Ta3NbV4O20 (Pm)

The starting structure is Materials Project mp-1218100.

Method
VASP relaxed the atoms and the lattice in PBE+U, with PBE PAW potentials (O, V_pv, Nb_pv, Ta_pv), a 520 eV cutoff, Gaussian smearing of 0.05 eV, U = 3.25 eV on V d and 3×4×2 k-points along the computed cell's own vectors. r2SCAN was run once at that geometry, with no U, from the same starting spins. The spins are collinear and spin–orbit coupling is left out, so no moment has an orbital part. An atom's moment is the part within a sphere round it, so the atoms' moments needn't add up to the cell's.

Computing times, on virtual CPUs of a shared Intel Xeon server
Method | k-points | Work | Runs | Total CPU time
PBE+U (VASP) | 3×4×2 | 1 cell of 28 atoms, relaxed | 4 | 3.3 h
r2SCAN (VASP) | 3×4×2 | 1 cell of 28 atoms, fixed geometry | 1 | 94 min
A total includes any relaxation, mostly from another method's geometry, and further runs for band edges, spin states, other properties or references, whose cells and meshes can differ.

The PBE+U formation energy is against the pure elements, each relaxed by the same method but with no U on V. It includes the fitted corrections of Wang et al. (2021) that the Materials Project uses: −0.687 eV for each O and −1.700 eV for each V. In a test on known compounds, such values lay typically 0.05 eV per atom from measured enthalpies, and over 0.18 in one case of ten. It doesn't show whether the crystal is stable against other compounds.

Structure
The crystal is monoclinic, Pm (No. 6), with a = 7.069 Å, b = 5.622 Å, c = 12.070 Å, β = 90.1°. These and the sites are of the conventional cell, and the computed one has 28 atoms.

Element | Site | Position | Spin moment in PBE+U (μB) | Spin moment in r2SCAN (μB)
O | 1a | 0.9743, 0, 0.7045 | 0.00 | 0.00
O | 1a | 0.5293, 0, 0.2037 | 0.00 | 0.00
O | 1b | 0.0271, 1/2, 0.2961 | 0.00 | 0.00
O | 1b | 0.4693, 1/2, 0.7970 | 0.00 | 0.00
O | 2c | 0.6585, 0.2503, 0.6247 | 0.00 | 0.00
O | 2c | 0.8405, 0.2489, 0.1231 | 0.00 | 0.00
O | 2c | 0.3394, 0.2513, 0.3751 | 0.00 | 0.00
O | 2c | 0.1590, 0.2509, 0.8779 | 0.00 | 0.00
O | 2c | 0.0005, 0.2509, 0.4993 | 0.00 | 0.00
O | 2c | 1/2, 0.2499, 0.0005 | 0.00 | 0.00
O | 1a | 0.8211, 0, 0.9237 | 0.00 | 0.00
O | 1a | 0.6758, 0, 0.4235 | 0.00 | 0.00
O | 1b | 0.1781, 1/2, 0.0766 | 0.00 | 0.00
O | 1b | 0.3217, 1/2, 0.5747 | 0.00 | 0.00
V | 1a | 0.0303, 0, 0.8468 | 0.00 | 0.00
V | 1a | 0.4698, 0, 0.3449 | 0.00 | 0.00
V | 1b | 0.9698, 1/2, 0.1540 | 0.00 | 0.00
V | 1b | 0.5294, 1/2, 0.6548 | 0.00 | 0.00
Nb | 1a | 0.8473, 0, 0.5583 | 0.00 | 0.00
Ta | 1a | 0.6570, 0, 0.0582 | 0.00 | 0.00
Ta | 1b | 0.1600, 1/2, 0.4401 | 0.00 | 0.00
Ta | 1b | 0.3439, 1/2, 0.9419 | 0.00 | 0.00

Results
Net spin moment of the 28-atom cell: PBE+U gives 0.00 μB, r2SCAN gives 0.01 μB
Formation energy: PBE+U gives −2.853 eV/atom
Volume: PBE+U gives 17.13 Å³ per atom

In PBE+U the state given has no atom with a moment of 0.1 μB or more, and a gap at the computed k-points. Its spins started with sizes of 3 μB on V and 0.6 μB on Nb. The crystal was first relaxed from a start with parallel spins, and two other patterns of signs were then tried at that geometry. Both ended with much the same moments as the first. An order that wasn't tried may lie lower. The relaxation kept the symmetry of the atoms and their starting spins. Any distortions of under 0.02 Å were then averaged out.